Relaxed structures: Cd4ZnS3Se2

Films of Cd4ZnS3Se2 with (100) faces were cut to different thicknesses. Each has the bulk's composition, and bare surfaces. Indices refer to the conventional cell of the ordered crystal (Imm2). The in-plane lattice was held at the bulk's, and all atoms relaxed.

Cd4ZnS3Se2 (Imm2), relaxed in LDA (CP2K):
{"group": "Imm2", "cell": {"a": 4.074, "b": 20.614, "c": 5.777}, "sites": [["Cd", "4d", 0, 0.1928, 0.0136], ["Cd", "4d", 0, 0.4086, 0.9948], ["S", "2b", 0, 0.5, 0.2864], ["S", "4d", 0, 0.0889, 0.2387], ["Se", "4d", 0, 0.3023, 0.2375], ["Zn", "2a", 0, 0, 0.9947]]}

The (100) surface of Cd4ZnS3Se2 (Imm2), 4.1 Å film, relaxed in PBEsol (Quantum ESPRESSO):
20
Lattice="5.8152 0 0 0 20.7761 0 0 0 15.053" pbc="T T F"
Se 1.716 4.248 6.083
Se 1.716 16.528 6.083
S 1.499 0 6.232
S 1.729 8.496 6.59
S 1.729 12.281 6.59
Cd 2.671 2.03 7.005
Cd 2.671 18.747 7.005
Cd 2.698 6.322 7.284
Cd 2.698 14.454 7.284
Zn 2.677 10.388 7.403
Zn 5.585 0 7.65
Cd 5.606 4.066 7.769
Cd 5.606 16.71 7.769
Cd 5.579 8.358 8.048
Cd 5.579 12.418 8.048
S 4.637 1.892 8.463
S 4.637 18.884 8.463
S 4.407 10.388 8.821
Se 4.624 6.14 8.97
Se 4.624 14.636 8.97

The (100) surface of Cd4ZnS3Se2 (Imm2), 4.1 Å film, relaxed in LDA (CP2K):
20
Lattice="5.7775 0 0 0 20.6133 0 0 0 15.053" pbc="T T F"
Se 1.703 4.214 6.084
Se 1.703 16.4 6.084
S 1.481 0 6.27
S 1.716 8.428 6.557
S 1.716 12.185 6.557
Cd 2.656 2.022 7.031
Cd 2.656 18.591 7.031
Cd 2.689 6.275 7.275
Cd 2.689 14.338 7.275
Zn 2.656 10.307 7.367
Zn 5.545 0 7.686
Cd 5.578 4.032 7.778
Cd 5.578 16.582 7.778
Cd 5.544 8.284 8.022
Cd 5.544 12.329 8.022
S 4.605 1.878 8.496
S 4.605 18.735 8.496
S 4.369 10.307 8.783
Se 4.592 6.093 8.969
Se 4.592 14.52 8.969

The (100) surface of Cd4ZnS3Se2 (Imm2), 6.2 Å film, relaxed in PBEsol (Quantum ESPRESSO):
30
Lattice="5.8152 0 0 0 20.7761 0 0 0 17.106" pbc="T T F"
Se 1.475 4.151 6.202
Se 1.475 16.625 6.202
S 1.538 8.528 6.393
S 1.538 12.248 6.393
S 1.381 0 6.538
Cd 2.621 6.364 6.828
Cd 2.621 14.412 6.828
Cd 2.735 2.028 6.909
Cd 2.735 18.748 6.909
Zn 2.655 10.388 6.999
Zn 0.218 0 8.553
S 4.627 1.925 8.553
Cd 0.254 4.042 8.553
Se 4.573 6.241 8.553
Cd 0.205 8.449 8.553
S 4.339 10.388 8.553
Cd 0.205 12.327 8.553
Se 4.573 14.535 8.553
Cd 0.254 16.734 8.553
S 4.627 18.852 8.553
Zn 2.655 10.388 10.107
Cd 2.735 2.028 10.197
Cd 2.735 18.748 10.197
Cd 2.621 6.364 10.278
Cd 2.621 14.412 10.278
S 1.381 0 10.568
S 1.538 8.528 10.712
S 1.538 12.248 10.712
Se 1.475 4.151 10.904
Se 1.475 16.625 10.904

The (100) surface of Cd4ZnS3Se2 (Imm2), 6.2 Å film, relaxed in LDA (CP2K):
30
Lattice="5.7775 0 0 0 20.6133 0 0 0 17.106" pbc="T T F"
Se 1.456 4.121 6.211
Se 1.456 16.493 6.211
S 1.526 8.467 6.402
S 1.526 12.146 6.402
S 1.358 0 6.553
Cd 2.609 6.314 6.844
Cd 2.609 14.3 6.844
Cd 2.715 2.015 6.923
Cd 2.715 18.598 6.923
Zn 2.645 10.307 7.01
Zn 0.208 0 8.553
S 4.607 1.906 8.553
Cd 0.261 4.011 8.553
Se 4.55 6.187 8.553
Cd 0.203 8.377 8.553
S 4.313 10.307 8.553
Cd 0.203 12.236 8.553
Se 4.55 14.426 8.553
Cd 0.261 16.602 8.553
S 4.607 18.707 8.553
Zn 2.645 10.307 10.096
Cd 2.715 2.015 10.183
Cd 2.715 18.598 10.183
Cd 2.609 6.314 10.262
Cd 2.609 14.3 10.262
S 1.358 0 10.552
S 1.526 8.467 10.704
S 1.526 12.146 10.704
Se 1.456 4.121 10.895
Se 1.456 16.493 10.895

The (100) surface of Cd4ZnS3Se2 (Imm2), 8.2 Å film, relaxed in PBEsol (Quantum ESPRESSO):
40
Lattice="5.8152 0 0 0 20.7761 0 0 0 19.1589" pbc="T T F"
Se 1.508 4.165 6.094
Se 1.508 16.611 6.094
S 1.589 8.549 6.422
S 1.589 12.227 6.422
S 1.334 0 6.499
Cd 2.636 2.033 6.998
Cd 2.571 6.35 6.95
Cd 2.571 14.426 6.95
Cd 2.636 18.743 6.998
Zn 2.667 10.388 7.174
Cd 0.099 4.036 8.289
Cd 0.099 16.74 8.289
Zn 0.088 0 8.418
Cd 0.14 8.448 8.451
Cd 0.14 12.328 8.451
S 4.542 1.915 8.58
S 4.542 18.861 8.58
Se 4.519 6.25 8.651
S 4.317 10.388 8.737
Se 4.519 14.526 8.651
S 1.409 0 10.422
Se 1.612 4.138 10.507
Se 1.612 16.638 10.507
S 1.635 8.473 10.579
S 1.635 12.303 10.579
Cd 3.048 1.94 10.708
Zn 2.996 10.388 10.741
Cd 3.048 18.836 10.708
Cd 3.006 6.352 10.869
Cd 3.006 14.424 10.869
Zn 5.574 0 11.985
Cd 5.479 4.038 12.208
Cd 5.544 8.355 12.161
Cd 5.544 12.421 12.161
Cd 5.479 16.738 12.208
S 4.496 1.839 12.737
S 4.241 10.388 12.66
S 4.496 18.937 12.737
Se 4.415 6.223 13.065
Se 4.415 14.553 13.065

The (100) surface of Cd4ZnS3Se2 (Imm2), 8.2 Å film, relaxed in LDA (CP2K):
40
Lattice="5.7775 0 0 0 20.6133 0 0 0 19.1589" pbc="T T F"
Se 1.492 4.137 6.105
Se 1.492 16.476 6.105
S 1.571 8.49 6.434
S 1.571 12.123 6.434
S 1.311 0 6.521
Cd 2.619 2.021 7.012
Cd 2.557 6.303 6.969
Cd 2.557 14.31 6.969
Cd 2.619 18.592 7.012
Zn 2.651 10.307 7.191
Cd 0.11 4.005 8.298
Cd 0.11 16.609 8.298
Zn 0.085 0 8.432
Cd 0.139 8.377 8.459
Cd 0.139 12.237 8.459
S 4.52 1.897 8.589
S 4.52 18.716 8.589
Se 4.492 6.196 8.659
S 4.283 10.307 8.747
Se 4.492 14.417 8.659
S 1.394 0 10.412
Se 1.603 4.11 10.5
Se 1.603 16.503 10.5
S 1.631 8.409 10.57
S 1.631 12.204 10.57
Cd 3.028 1.93 10.7
Zn 2.974 10.307 10.727
Cd 3.028 18.683 10.7
Cd 2.999 6.302 10.861
Cd 2.999 14.311 10.861
Zn 5.539 0 11.967
Cd 5.508 8.285 12.147
Cd 5.508 12.328 12.147
Cd 5.446 4.004 12.19
Cd 5.446 16.61 12.19
S 4.2 10.307 12.638
S 4.46 1.817 12.725
S 4.46 18.796 12.725
Se 4.381 6.17 13.054
Se 4.381 14.443 13.054
